SnZnSSe (P63mc)

This crystal was built from MgZnSSe (P63mc; itself made from ZnS by substitution) by replacing Mg by Hg, then replacing Hg by Sn.

We optimised the atoms and lattice with plane-wave HSE06 in VASP, keeping the symmetry. For comparison we relaxed it with r2SCAN (VASP), the machine-learned potential MACE-MPA-0 and SCAN (VASP).

Computing times, on virtual CPUs of a shared Intel Xeon server
Method | k-points | One run
HSE06 (VASP) | 5×5×2 | 15 min on 16 CPUs
r2SCAN (VASP) | 10×10×3 | 5.1 min on 2 CPUs
SCAN (VASP) | 10×10×3 | 4.2 min on 8 CPUs
MACE-MPA-0 | n/a | under 1 s on 1 CPU
One run is the wall time to compute the 8-atom cell from scratch, at fixed geometry with those k-points, plus any analysis of its bands, orbitals and charges, which differs between methods. Semilocal runs correct the energies, forces and stresses of HSE06 (VASP) for a coarse k-mesh, and a single run's time leaves them out.

The cell's proportions changed by 24% as it relaxed. A machine-learned potential finds that this structure, once disturbed, distorts and gains at least 82 meV per atom. The formation energy's elemental references include the S8 molecule. The HSE06 k-mesh is coarse, which can put its gap about 0.05 eV off.

The crystal is hexagonal (P63mc). Its primitive cell in extended XYZ format, in Å:
8
Lattice="3.9804 0 0 -1.9902 3.4471 0 0 0 16.5555" pbc="T T T"
Sn 0 0 8.173
Sn 0 0 16.451
S 1.99 1.149 15.083
S 0 2.298 6.805
Zn 1.99 1.149 12.524
Zn 0 2.298 4.246
Se 0 0 11.818
Se 0 0 3.54

Zn has 1 S at 2.56 and 3 Se at 2.40 Å; Sn has 3 S at 2.67 Å.

Band gap (eV): HSE06 gives 1.51, r2SCAN gives 0.94, SCAN gives 0.92
Formation energy (eV/atom): HSE06 gives −0.486, r2SCAN gives −0.511, MACE-MPA-0 gives −0.475
Volume per atom (Å³): HSE06 gives 28.40, r2SCAN gives 28.00, MACE-MPA-0 gives 28.69, SCAN gives 27.38
Harmonic-mean electron mass (m_e): HSE06 gives 0.753, r2SCAN gives 0.863, SCAN gives 0.839
Harmonic-mean hole mass (m_e): HSE06 gives 0.57, r2SCAN gives 0.44, SCAN gives 0.54

In HSE06 the gap is indirect.

At 0 K, MACE-MPA-0 finds a vibration that is very soft or unstable.